Relaxed structures from a DFT study of Sn on Si's site in HfSiO4 (I41/amd)

They can include metastable forms and reference structures, such as a clean host or a free molecule. Learned potentials proposed many of the starting structures, and made any amorphous part.

A periodic cell (Hf42O168Si41Sn, charge +2), relaxed in r2SCAN:
252
Lattice="-13.1625 0 5.9708 -6.5812 -13.1625 0 3.2906 3.2906 14.927" pbc="T T T"
O -4.547 -8.23 0.333
Si -3.303 -4.949 0.743
O -9.925 -12.741 1.791
O -7.019 -12.514 1.8
O -3.325 -6.179 1.818
O -3.305 -3.741 1.83
Sn -5.756 -10.864 2.068
Si -6.583 -4.893 2.239
Hf -3.308 -1.664 2.24
O -5.423 -8.606 2.626
O -7.818 -8.15 2.605
O -1.229 -1.744 2.687
O -5.375 -1.64 2.654
O -7.653 -11.805 3.016
O -11.922 -11.516 3.316
O -7.798 -4.928 3.317
O -5.368 -4.923 3.314
Hf -9.854 -11.547 3.644
Si -6.647 -8.294 3.713
Hf -9.876 -4.933 3.74
Hf -3.298 -4.936 3.736
Si -6.589 -1.64 3.737
O -9.833 -9.461 4.097
O -3.35 -7.051 4.112
O -9.89 -7.018 4.13
O -3.311 -2.874 4.144
O -3.285 -0.443 4.113
O -9.891 -2.834 4.163
O -6.68 -9.553 4.743
O -13.175 -9.455 4.803
O -6.521 -7.07 4.764
O -13.175 -7.024 4.815
O -6.583 -2.862 4.809
O -6.588 -0.419 4.814
O 0 -0.469 4.863
Hf -13.129 -11.521 5.233
Si -9.863 -8.25 5.192
Hf -13.165 -4.939 5.219
Hf -6.582 -4.948 5.204
Si -9.897 -1.62 5.248
Si -3.287 -1.649 5.214
Hf -6.467 -11.596 5.304
O -8.601 -11.542 5.502
O -15.382 -11.499 5.603
O -11.052 -11.521 5.6
O -2.08 -4.955 5.618
O -11.095 -4.934 5.641
O -8.659 -4.949 5.624
O -4.511 -4.949 5.622
O -18.001 -11.6 6.138
O -15.272 -8.285 6.318
O -11.081 -8.263 6.275
O -4.512 -8.283 6.295
O -8.641 -8.227 6.268
O -2.065 -1.662 6.288
O -11.105 -1.606 6.349
O -8.667 -1.645 6.312
O -4.506 -1.63 6.288
Si -9.795 -11.521 6.64
Hf -13.153 -8.234 6.693
Hf -6.576 -8.245 6.709
Si -9.871 -4.947 6.71
Si -3.293 -4.94 6.7
Hf -6.583 -1.657 6.712
Si -16.472 -11.604 6.774
Hf -13.191 -1.71 6.806
O -13.168 -10.315 7.105
O -6.541 -10.318 7.135
O -13.171 -6.167 7.12
O -6.59 -6.17 7.093
O -13.164 -3.735 7.137
O -6.589 -3.734 7.103
O -6.585 0.437 7.111
O 0.042 0.417 7.164
O -9.788 -10.307 7.73
O -3.21 0.436 7.737
O -16.633 -10.352 7.845
O -9.873 -6.17 7.778
O -3.299 -6.153 7.78
O -9.875 -3.732 7.793
O -3.289 -3.713 7.769
O -9.753 0.395 7.876
Si -13.107 -11.519 8.2
Hf -16.419 -8.217 8.218
Hf -9.859 -8.239 8.178
Hf -3.274 -8.218 8.215
Si -13.17 -4.965 8.212
Si -6.592 -4.953 8.178
Hf -9.85 -1.676 8.24
Hf -3.276 -1.629 8.183
Si 0.06 1.644 8.237
O -14.38 -8.254 8.609
O -11.947 -8.251 8.592
O -7.781 -8.236 8.595
O -5.349 -8.226 8.62
O -7.781 -1.657 8.615
O -11.956 -1.619 8.636
O -5.354 -1.622 8.601
O -1.199 -1.646 8.619
O -5.372 -4.945 9.247
O -14.303 -11.495 9.302
O -11.878 -11.517 9.253
O -14.393 -4.963 9.277
O -11.951 -4.956 9.28
O -7.805 -4.945 9.264
O -1.166 1.65 9.295
O 1.27 1.657 9.321
O -18.297 -11.647 9.626
Hf -9.811 -11.509 9.659
Si -13.151 -8.247 9.688
Si -6.574 -8.225 9.688
Hf -9.877 -4.959 9.695
Hf -3.297 -4.901 9.65
Si -13.167 -1.659 9.729
Si -6.562 -1.633 9.692
Si 0.012 -1.634 9.707
Hf -16.274 -11.583 9.892
O -16.383 -9.474 10.132
O -9.863 -9.448 10.077
O -9.878 -7.023 10.087
O -3.242 -6.972 10.117
O -9.877 -2.887 10.123
O -3.29 -2.824 10.081
O -3.272 -0.4 10.081
O -9.803 -0.471 10.172
O -13.146 -9.456 10.775
O -6.578 -9.436 10.778
O -13.165 -7.026 10.758
O -6.592 -7.004 10.76
O -13.135 -2.889 10.787
O -6.572 -2.849 10.763
O -6.567 -0.414 10.774
O 0.023 -0.42 10.79
Si -16.453 -8.25 11.196
Si -9.884 -8.236 11.165
Si -3.245 -8.184 11.192
Hf -13.16 -4.954 11.19
Hf -6.596 -4.923 11.154
Si -9.852 -1.695 11.231
Si -3.283 -1.61 11.168
Hf -6.49 1.647 11.216
Hf 0.031 1.651 11.214
O -4.523 -4.847 11.529
O -2.07 -4.83 11.538
O -11.092 -4.948 11.598
O -8.665 -4.942 11.592
O -4.462 1.663 11.594
O -2.039 1.662 11.598
O -15.147 -11.538 11.693
O 2.094 1.724 11.684
O -17.581 -11.541 11.782
O -11.094 -8.236 12.248
O -8.671 -8.227 12.248
O -4.507 -8.183 12.229
O -15.237 -8.207 12.272
O -11.071 -1.66 12.303
O -8.636 -1.675 12.304
O -4.498 -1.599 12.252
O -2.068 -1.607 12.253
Hf -6.629 -8.222 12.646
Si -3.3 -4.825 12.579
Hf -13.161 -8.231 12.672
Si -9.878 -4.936 12.679
Hf -13.148 -1.678 12.706
Hf -6.572 -1.637 12.686
Hf 0.002 -1.646 12.691
Si -3.251 1.678 12.675
Si -9.768 1.636 12.806
O -13.133 -10.299 13.117
O -6.592 -10.298 13.106
O -13.153 -6.164 13.084
O -6.586 -6.142 13.074
O -13.157 -3.735 13.092
O -6.622 -3.704 13.058
O -6.54 0.433 13.121
O 0.025 0.429 13.113
O -3.294 -6.065 13.596
O -3.312 -3.637 13.699
O -16.355 -10.292 13.846
O -9.852 -10.278 13.76
O -9.882 -6.153 13.756
O -9.873 -3.725 13.768
O -3.271 0.465 13.757
O -9.774 0.417 13.86
Hf -3.442 -8.086 14.061
Si -6.634 -4.913 14.137
Hf -9.88 -8.212 14.161
Si -13.159 -4.95 14.166
Hf -9.853 -1.65 14.212
Hf -3.287 -1.566 14.154
Si -6.558 1.65 14.202
Si 0.005 1.649 14.188
O -5.424 -8.269 14.513
O -14.367 -8.219 14.583
O -11.934 -8.221 14.575
O -7.823 -8.203 14.57
O -11.928 -1.648 14.609
O -7.782 -1.638 14.607
O -5.348 -1.641 14.6
O -1.22 -1.641 14.581
O -14.377 -4.939 15.236
O -7.825 -4.94 15.244
O -5.414 -4.832 15.2
O -11.951 -4.936 15.256
O -7.761 1.649 15.31
O -1.215 1.634 15.262
O 1.212 1.647 15.291
O -5.343 1.655 15.277
Hf -3.378 -4.784 15.512
Si -13.147 -8.221 15.644
Si -6.601 -8.233 15.639
Hf -9.886 -4.934 15.666
Si -6.567 -1.633 15.681
Hf -3.287 1.676 15.675
O -3.655 -6.79 15.762
Hf -9.833 1.664 15.754
O -16.406 -9.41 16.112
O -9.864 -9.43 16.085
O -9.868 -6.999 16.085
O -9.867 -2.856 16.101
O -3.254 -2.819 16.089
O -9.863 -0.409 16.145
O -3.297 -0.393 16.084
O -13.134 -9.426 16.747
O -13.143 -7.008 16.735
O -6.559 -7.014 16.714
O -13.153 -2.85 16.759
O -6.591 -2.846 16.763
O -6.571 -0.419 16.77
Hf -13.169 -4.911 17.142
Hf -6.599 -4.919 17.139
Si -9.843 -8.215 17.155
Si -9.871 -1.644 17.188
Hf -6.578 1.644 17.19
O -11.105 -4.944 17.582
O -8.664 -4.941 17.576
O -4.521 1.671 17.598
O -8.65 1.725 17.664
O -11.054 -8.218 18.25
O -15.222 -8.204 18.306
O -11.085 -1.649 18.271
O -8.659 -1.644 18.271
Hf -13.096 -8.218 18.555
Si -9.883 -4.942 18.651
Si -9.867 1.73 18.759
O -13.237 -6.188 19.078
O -13.167 -3.738 19.076
O -6.619 2.916 19.115
O -9.871 0.471 19.795
O -9.902 2.928 19.907
Si -13.196 -4.96 20.149
O -11.948 -1.657 20.578

A periodic cell (Hf42O168Si41Sn, charge -2), relaxed in r2SCAN:
252
Lattice="-13.1625 0 5.9708 -6.5812 -13.1625 0 3.2906 3.2906 14.927" pbc="T T T"
O -4.499 -8.252 0.343
Si -3.285 -4.934 0.747
O -6.551 -12.665 1.021
O -9.891 -12.738 1.847
O -3.261 -6.144 1.829
O -3.292 -3.715 1.823
Sn -6.289 -10.948 2.204
Si -6.583 -4.954 2.231
Hf -3.281 -1.634 2.241
O -7.782 -8.239 2.646
O -1.217 -1.618 2.647
O -5.311 -8.007 2.685
O -5.363 -1.648 2.655
O -11.957 -11.513 3.328
O -7.795 -4.943 3.32
O -5.365 -4.946 3.314
O -7.807 -11.509 3.473
Si -6.546 -8.222 3.715
Hf -9.872 -4.943 3.736
Hf -3.285 -4.941 3.722
Si -6.577 -1.65 3.736
Hf -9.793 -11.522 3.752
O -9.876 -9.441 4.137
O -9.874 -2.862 4.147
O -3.283 -2.872 4.149
O -9.861 -7.01 4.153
O -3.246 -6.997 4.171
O -3.294 -0.444 4.161
O -13.165 -9.435 4.817
O -6.509 -9.434 4.82
O -13.153 -7.004 4.818
O -6.615 -7.016 4.826
O -6.579 -2.87 4.81
O -6.586 -0.436 4.817
O -0.099 -0.508 4.905
Hf -6.564 -11.581 5.245
Hf -13.161 -11.515 5.219
Si -9.872 -8.234 5.221
Hf -13.158 -4.912 5.247
Hf -6.582 -4.95 5.22
Si -3.295 -1.659 5.233
Si -9.878 -1.647 5.231
O -17.678 -11.459 5.635
O -15.246 -11.513 5.648
O -11.08 -4.938 5.641
O -8.651 -4.931 5.641
O -4.505 -4.941 5.63
O -2.065 -4.93 5.639
O -11.105 -11.516 5.661
O -8.665 -11.536 5.711
O -15.235 -8.228 6.299
O -11.088 -8.23 6.306
O -8.66 -8.247 6.308
O -4.493 -8.209 6.328
O -8.655 -1.655 6.301
O -4.517 -1.656 6.307
O -2.096 -1.682 6.335
O -11.088 -1.646 6.31
Si -16.468 -11.51 6.734
Si -9.897 -11.523 6.742
Hf -13.168 -8.222 6.719
Hf -6.579 -8.245 6.705
Si -9.867 -4.932 6.721
Si -3.288 -4.937 6.706
Hf -6.59 -1.648 6.717
Hf -13.164 -1.498 6.711
O -13.165 -10.299 7.14
O -6.582 -6.16 7.129
O -13.16 -6.145 7.135
O -13.157 -3.7 7.132
O -6.577 -3.726 7.127
O -6.581 0.425 7.134
O -6.597 -10.292 7.161
O 0.003 0.408 7.17
O -16.424 -10.308 7.841
O -9.893 -10.305 7.823
O -9.865 -6.155 7.794
O -3.282 -6.151 7.785
O -9.868 -3.72 7.804
O -3.301 -3.724 7.79
O -9.867 0.418 7.795
O -3.317 0.422 7.823
Si -13.162 -11.521 8.214
Hf -16.461 -8.226 8.219
Hf -9.874 -8.232 8.207
Hf -3.289 -8.224 8.222
Si -13.159 -4.913 8.202
Si -6.583 -4.943 8.204
Hf -9.879 -1.629 8.221
Hf -3.296 -1.645 8.214
Si 0.003 1.646 8.218
O -14.376 -8.225 8.625
O -11.945 -8.227 8.627
O -7.807 -8.223 8.623
O -5.364 -8.222 8.63
O -7.791 -1.664 8.613
O -1.217 -1.663 8.632
O -5.366 -1.644 8.623
O -11.936 -1.609 8.656
O -14.35 -11.539 9.316
O -11.937 -11.52 9.292
O -14.372 -4.934 9.29
O -11.942 -4.948 9.287
O -7.796 -4.941 9.287
O -5.364 -4.943 9.28
O -1.217 1.637 9.298
O 1.226 1.648 9.289
O -18.394 -11.947 9.639
Si -13.164 -8.23 9.703
Si -6.588 -8.223 9.698
Hf -9.872 -4.943 9.7
Hf -3.28 -4.919 9.671
Si -6.584 -1.65 9.699
Si 0.006 -1.653 9.701
Si -13.172 -1.637 9.709
Hf -3.294 1.642 9.711
Hf -16.456 -11.551 9.802
O -16.477 -9.44 10.136
O -9.876 -9.447 10.125
O -9.88 -7.016 10.114
O -3.277 -6.994 10.103
O -9.874 -2.891 10.134
O -3.305 -2.845 10.096
O -9.749 -0.471 10.145
O -3.29 -0.425 10.125
O -13.16 -9.447 10.785
O -6.596 -9.448 10.768
O -13.164 -7.017 10.783
O -6.597 -7.006 10.775
O -13.156 -2.89 10.758
O -6.581 -2.87 10.771
O -6.576 -0.442 10.79
O -0.001 -0.438 10.779
Si -16.449 -8.223 11.207
Si -9.887 -8.228 11.197
Si -3.29 -8.213 11.183
Hf -13.156 -4.942 11.182
Hf -6.571 -4.942 11.192
Si -9.848 -1.677 11.214
Si -3.29 -1.645 11.196
Hf -6.574 1.638 11.19
Hf -0.01 1.631 11.188
O -2.05 -4.816 11.51
O -11.083 -4.95 11.605
O -8.651 -4.96 11.611
O -4.489 -4.906 11.575
O -4.51 1.641 11.616
O -2.088 1.626 11.603
O 2.067 1.613 11.591
O -15.204 -11.523 11.655
O -17.647 -11.457 11.774
O -4.533 -8.195 12.23
O -15.231 -8.241 12.286
O -11.103 -8.231 12.273
O -8.676 -8.226 12.277
O -8.646 -1.682 12.308
O -4.507 -1.651 12.273
O -2.07 -1.652 12.269
O -11.078 -1.64 12.279
Si -3.236 -4.885 12.616
Hf -6.615 -8.26 12.682
Hf -13.165 -8.234 12.692
Si -9.87 -4.947 12.688
Hf -13.17 -1.66 12.692
Hf 0.004 -1.657 12.691
Hf -6.576 -1.65 12.691
Si -3.293 1.638 12.694
Si -9.819 1.654 12.759
O -6.657 -10.357 13.039
O -13.151 -10.304 13.111
O -13.148 -6.165 13.094
O -6.545 -6.16 13.122
O -13.141 -3.732 13.087
O -6.618 -3.722 13.061
O -6.574 0.422 13.11
O -0.001 0.402 13.107
O -3.066 -6.128 13.589
O -3.285 -3.703 13.733
O -16.369 -10.294 13.832
O -9.877 -10.305 13.768
O -9.886 -6.161 13.768
O -9.876 -3.729 13.767
O -9.813 0.422 13.817
O -3.289 0.423 13.772
Hf -3.395 -8.211 14.125
Hf -9.885 -8.23 14.191
Si -13.146 -4.946 14.165
Si -6.595 -4.913 14.17
Hf -9.865 -1.656 14.196
Hf -3.292 -1.654 14.196
Si -6.569 1.64 14.187
Si -0.011 1.635 14.171
O -5.511 -8.519 14.462
O -14.38 -8.223 14.601
O -11.955 -8.231 14.597
O -7.856 -8.214 14.616
O -11.937 -1.656 14.599
O -7.794 -1.658 14.607
O -5.372 -1.642 14.59
O -1.214 -1.649 14.597
O -14.371 -4.939 15.222
O -7.818 -4.948 15.243
O -5.407 -4.734 15.246
O 1.204 1.654 15.248
O -11.939 -4.942 15.256
O -7.776 1.64 15.276
O -5.352 1.641 15.264
O -1.224 1.647 15.256
O -4.089 -6.891 15.497
Hf -3.318 -5.003 15.584
Si -6.591 -8.263 15.655
Si -13.166 -8.23 15.682
Hf -9.866 -4.948 15.681
Si -6.577 -1.65 15.684
Hf -9.859 1.64 15.695
Hf -3.287 1.643 15.683
O -16.473 -9.438 16.092
O -9.891 -9.447 16.096
O -9.902 -7.013 16.096
O -9.868 -2.871 16.091
O -3.319 -2.848 16.052
O -9.871 -0.446 16.1
O -3.288 -0.425 16.097
O -13.167 -7.004 16.747
O -6.571 -7.012 16.703
O -13.157 -9.449 16.753
O -13.142 -2.866 16.751
O -6.604 -2.849 16.78
O -6.569 -0.426 16.755
Si -9.878 -8.229 17.181
Hf -13.146 -4.935 17.15
Hf -6.56 -4.946 17.151
Si -9.869 -1.66 17.179
Hf -6.576 1.646 17.172
O -11.077 -4.924 17.583
O -8.646 -4.936 17.579
O -8.657 1.623 17.566
O -4.505 1.641 17.586
O -15.225 -8.254 18.202
O -11.091 -1.659 18.249
O -11.103 -8.229 18.255
O -8.652 -1.649 18.254
Si -9.879 1.616 18.644
Hf -13.186 -8.219 18.68
Si -9.859 -4.928 18.663
O -13.151 -6.138 19.047
O -13.172 -3.721 19.077
O -6.59 2.859 19.076
O -9.87 0.412 19.723
O -9.898 2.847 19.677
Si -13.165 -4.944 20.151
O -11.945 -1.648 20.562

A periodic cell (Hf42O168Si41Sn, charge -1, atomic moments summing to 0.8 μB), relaxed in r2SCAN:
252
Lattice="-13.1625 0 5.9708 -6.5812 -13.1625 0 3.2906 3.2906 14.927" pbc="T T T"
O -4.509 -8.22 0.338
Si -3.292 -4.942 0.748
O -7.01 -12.891 0.762
O -6.605 -10.289 0.976
O -9.836 -12.738 1.798
O -3.292 -6.158 1.827
O -3.302 -3.728 1.831
Sn -6.29 -11.799 2.239
Si -6.582 -4.946 2.234
Hf -3.274 -1.64 2.227
O -7.797 -8.239 2.648
O -1.224 -1.643 2.649
O -5.363 -8.263 2.682
O -5.354 -1.643 2.651
O -11.944 -11.523 3.324
O -7.798 -4.931 3.316
O -5.367 -4.927 3.317
O -7.808 -11.497 3.499
O -5.21 -11.075 3.722
Si -6.595 -8.225 3.745
Hf -9.869 -4.942 3.729
Hf -3.298 -4.927 3.727
Si -6.569 -1.644 3.73
Hf -9.814 -11.512 3.763
O -9.87 -7.007 4.15
O -9.865 -2.869 4.143
O -3.291 -2.858 4.145
O -3.297 -0.426 4.142
O -9.88 -9.435 4.16
O -3.3 -6.989 4.157
O -13.17 -9.452 4.814
O -13.164 -7.027 4.811
O -6.58 -6.977 4.797
O -6.576 -2.857 4.811
O -6.581 -0.431 4.814
O 0.044 -0.41 4.809
O -6.681 -9.366 4.905
Hf -13.162 -11.52 5.222
Si -9.879 -8.219 5.235
Hf -13.166 -4.969 5.226
Hf -6.583 -4.929 5.219
Si -9.868 -1.645 5.214
Si -3.29 -1.638 5.22
Hf -6.574 -11.454 5.303
O -17.685 -11.562 5.639
O -15.247 -11.523 5.65
O -11.091 -4.941 5.638
O -8.658 -4.929 5.639
O -4.511 -4.921 5.637
O -2.075 -4.923 5.637
O -11.105 -11.515 5.657
O -8.669 -11.502 5.715
O -15.24 -8.228 6.302
O -11.101 -8.222 6.309
O -8.68 -8.193 6.334
O -4.503 -8.233 6.306
O -11.089 -1.634 6.285
O -8.657 -1.635 6.302
O -4.506 -1.639 6.304
O -2.073 -1.633 6.3
Hf -13.182 -1.688 6.609
Si -16.469 -11.516 6.731
Si -9.901 -11.508 6.747
Hf -13.171 -8.237 6.723
Hf -6.594 -8.204 6.722
Si -9.875 -4.929 6.717
Si -3.293 -4.926 6.712
Hf -6.582 -1.639 6.718
O -13.162 -10.301 7.138
O -13.164 -6.171 7.134
O -6.588 -6.138 7.127
O -13.175 -3.751 7.113
O -6.59 -3.706 7.129
O -6.583 0.43 7.14
O -6.584 -10.282 7.175
O -0.019 0.424 7.162
O -16.457 -10.29 7.801
O -9.899 -10.291 7.826
O -9.882 -6.139 7.804
O -3.297 -6.144 7.789
O -9.878 -3.708 7.792
O -3.293 -3.71 7.792
O -9.873 0.442 7.833
O -3.315 0.436 7.824
Si -13.153 -11.514 8.217
Hf -16.461 -8.236 8.223
Hf -9.878 -8.218 8.218
Hf -3.287 -8.225 8.215
Si -13.17 -4.948 8.206
Si -6.589 -4.923 8.206
Hf -9.881 -1.63 8.209
Hf -3.29 -1.635 8.211
Si 0.004 1.644 8.228
O -14.377 -8.216 8.618
O -11.947 -8.224 8.632
O -7.801 -8.215 8.629
O -5.363 -8.218 8.625
O -1.218 -1.651 8.619
O -11.956 -1.636 8.585
O -7.803 -1.637 8.626
O -5.368 -1.64 8.623
O -14.351 -11.504 9.309
O -11.933 -11.513 9.295
O -14.383 -4.938 9.288
O -11.952 -4.933 9.285
O -7.805 -4.925 9.285
O -5.371 -4.929 9.278
O -1.212 1.647 9.305
O 1.232 1.639 9.286
Hf -9.864 -11.51 9.717
Si -13.168 -8.22 9.706
Si -6.58 -8.225 9.703
Hf -9.879 -4.926 9.701
Hf -3.293 -4.926 9.685
Si -0.001 -1.651 9.697
Si -13.16 -1.624 9.687
Si -6.584 -1.638 9.702
Hf -16.412 -11.49 9.813
O -16.333 -9.41 10.145
O -9.871 -9.435 10.127
O -9.878 -7 10.12
O -3.29 -7.005 10.098
O -9.885 -2.852 10.115
O -3.293 -2.851 10.104
O -9.883 -0.422 10.134
O -3.286 -0.422 10.124
O -13.161 -9.433 10.79
O -6.583 -9.444 10.779
O -13.171 -7 10.782
O -6.589 -7.005 10.777
O -6.587 -2.855 10.779
O -13.156 -2.846 10.768
O -6.576 -0.423 10.783
O -0.001 -0.436 10.775
Hf -13.134 -11.51 11.195
Si -16.437 -8.2 11.21
Si -9.878 -8.217 11.2
Si -3.286 -8.224 11.175
Hf -13.168 -4.922 11.19
Hf -6.587 -4.929 11.188
Si -9.874 -1.642 11.205
Si -3.29 -1.644 11.195
Hf 0.008 1.639 11.189
O -15.197 -11.519 11.647
O -11.094 -4.931 11.606
O -8.665 -4.928 11.601
O -4.512 -4.901 11.577
O -2.077 -4.906 11.577
O -4.494 1.647 11.612
O -2.066 1.65 11.615
O -17.643 -11.595 11.78
O -4.522 -8.221 12.23
O -15.232 -8.189 12.302
O -11.093 -8.218 12.277
O -8.663 -8.221 12.279
O -2.073 -1.652 12.272
O -11.08 -1.649 12.295
O -8.65 -1.647 12.276
O -4.508 -1.646 12.271
Hf -13.16 -8.216 12.695
Hf -6.598 -8.216 12.683
Si -9.877 -4.94 12.685
Si -3.295 -4.907 12.655
Hf -0.004 -1.656 12.682
Hf -13.157 -1.628 12.679
Hf -6.577 -1.644 12.688
Si -3.279 1.643 12.695
Si -9.81 1.625 12.757
O -13.136 -10.294 13.104
O -6.565 -10.309 13.098
O -13.157 -6.143 13.096
O -6.61 -6.132 13.073
O -13.16 -3.709 13.092
O -6.586 -3.713 13.097
O -6.556 0.43 13.102
O -0.025 0.418 13.075
O -3.301 -6.142 13.685
O -16.389 -10.302 13.805
O -9.872 -10.301 13.769
O -9.878 -6.157 13.764
O -9.868 -3.728 13.767
O -3.29 -3.708 13.751
O -9.778 0.41 13.83
O -3.284 0.423 13.767
Hf -3.35 -8.236 14.101
Hf -9.875 -8.231 14.188
Si -13.16 -4.926 14.174
Si -6.59 -4.933 14.173
Hf -9.866 -1.663 14.195
Hf -3.287 -1.656 14.189
Si -6.555 1.648 14.178
Si -0.014 1.624 14.164
O -5.438 -8.135 14.502
O -14.374 -8.22 14.601
O -11.947 -8.222 14.597
O -7.828 -8.231 14.61
O -11.943 -1.652 14.595
O -7.79 -1.661 14.597
O -5.36 -1.65 14.593
O -1.214 -1.646 14.591
O -14.379 -4.931 15.247
O -5.374 -4.93 15.247
O 1.193 1.523 15.233
O -1.224 1.65 15.248
O -11.946 -4.932 15.257
O -7.803 -4.945 15.257
O -7.766 1.649 15.256
O -5.343 1.641 15.261
Hf -3.297 -4.995 15.641
Si -13.16 -8.225 15.68
Si -6.58 -8.216 15.662
Hf -9.871 -4.953 15.672
Si -6.573 -1.658 15.675
Hf -9.848 1.625 15.674
Hf -3.278 1.642 15.678
O -16.445 -9.452 16.088
O -9.883 -9.448 16.094
O -9.882 -7.017 16.093
O -9.869 -2.887 16.088
O -3.287 -2.869 16.086
O -9.873 -0.462 16.092
O -3.288 -0.431 16.087
O -13.163 -2.867 16.749
O -13.156 -9.446 16.751
O -13.156 -7.007 16.755
O -6.568 -7.015 16.759
O -6.577 -2.873 16.754
O -6.569 -0.44 16.751
Si -9.869 -8.233 17.178
Hf -6.57 -4.952 17.168
Hf -13.166 -4.94 17.162
Si -9.872 -1.674 17.17
Hf -6.561 1.638 17.152
O -11.08 1.58 17.541
O -8.633 1.553 17.519
O -11.09 -4.946 17.581
O -8.654 -4.949 17.58
O -4.494 1.638 17.58
O -15.228 -8.209 18.214
O -11.09 -1.676 18.246
O -8.654 -1.675 18.246
O -11.094 -8.231 18.252
Si -9.847 1.581 18.592
Hf -13.173 -8.234 18.669
Si -9.872 -4.951 18.657
O -13.174 -6.157 19.075
O -13.167 -3.728 19.068
O -6.573 2.851 19.051
O -9.796 2.833 19.569
O -9.863 0.385 19.7
Si -13.169 -4.94 20.155
O -11.949 -1.658 20.562

A periodic cell (Hf16O64Si15Sn, charge -1, atomic moments summing to 0.8 μB), relaxed in r2SCAN:
96
Lattice="6.5812 -6.5812 5.9708 6.5812 6.5812 5.9708 -6.5812 -6.5812 5.9708" pbc="T T T"
O -1.208 -1.608 2.648
O 1.226 -1.606 2.686
Si -0.008 -1.642 3.742
O 1.374 1.213 3.706
Hf 3.34 1.618 3.832
O 3.389 -0.459 4.138
O 3.3 -2.881 4.166
O -0.008 -2.893 4.789
O -0.097 -0.502 4.899
Hf -0.013 -4.949 5.224
Si 3.288 -1.649 5.224
O 4.434 -5.043 5.551
O -4.53 -4.887 5.646
O -2.093 -4.931 5.653
O 2.042 -4.943 5.659
O 4.54 1.648 5.673
O 2.1 1.701 5.809
O 2.057 -1.64 6.285
O 4.478 -1.542 6.309
Hf 6.555 -1.593 6.614
Si -3.315 -4.941 6.733
Si 3.293 -4.947 6.707
O 6.14 -3.56 6.729
Hf -0.017 -1.676 6.715
Hf 6.583 5.006 6.696
Si 3.351 1.663 6.792
O 6.571 -6.152 6.957
O -0.008 -6.152 7.112
O -0.009 -3.733 7.122
O 6.572 0.463 7.125
O 6.59 2.893 7.149
O -3.295 -6.172 7.784
O 3.321 -6.145 7.802
O -3.314 -3.742 7.838
O 3.333 -3.711 7.762
O 3.337 0.437 7.853
O 3.378 2.884 7.854
Hf -3.29 -8.222 8.214
Hf 3.312 -8.205 8.209
Si 0.022 -4.946 8.207
Sn 6.867 -4.631 8.211
Hf 3.296 -1.646 8.206
Si 6.571 1.67 8.212
O -1.208 -8.182 8.568
O 1.24 -8.133 8.563
O -1.229 -1.686 8.612
O 1.217 -1.679 8.598
O 5.348 -1.655 8.632
O 7.778 -1.658 8.583
O -1.186 -4.944 9.292
O 1.245 -4.928 9.271
O 5.364 1.639 9.306
O 7.783 1.635 9.297
O 5.357 -4.96 9.467
Si 0.02 -8.165 9.626
Hf 3.354 -4.935 9.726
Si 0 -1.667 9.673
Si 6.579 -1.67 9.686
Hf 9.842 1.626 9.706
Hf 3.289 1.652 9.733
O 3.292 -9.431 10.115
O 3.288 -7.006 10.134
O 3.276 -2.861 10.108
O 9.862 -2.882 10.13
O 9.841 -0.46 10.091
O 3.269 -0.426 10.137
O 0.07 -9.416 10.607
O 0.001 -6.977 10.746
O -0.005 -0.433 10.703
O 0.007 -2.863 10.772
O 6.631 -2.886 10.772
O 6.582 -0.449 10.767
Hf -0.06 -11.502 11.123
Si 3.282 -8.229 11.199
Hf 0.03 -4.903 11.195
Si 3.283 -1.654 11.195
Si 9.872 -1.655 11.191
Hf 6.597 -4.998 11.266
O 2.073 -4.929 11.618
O 4.504 -4.938 11.691
O 4.478 -8.261 12.298
O 2.056 -8.238 12.261
O 2.076 -1.66 12.281
O 4.511 -1.672 12.255
O 8.667 -1.645 12.272
O 11.093 -1.646 12.259
Si 3.268 -4.936 12.718
Hf 6.59 -1.647 12.657
O 6.576 -6.172 13.134
O 6.582 -3.705 13.123
O 3.25 -6.166 13.778
O 3.253 -3.72 13.794
Hf 3.274 -8.244 14.181
Si 6.586 -4.931 14.18
O 5.346 -4.937 15.226
O 7.812 -4.941 15.237
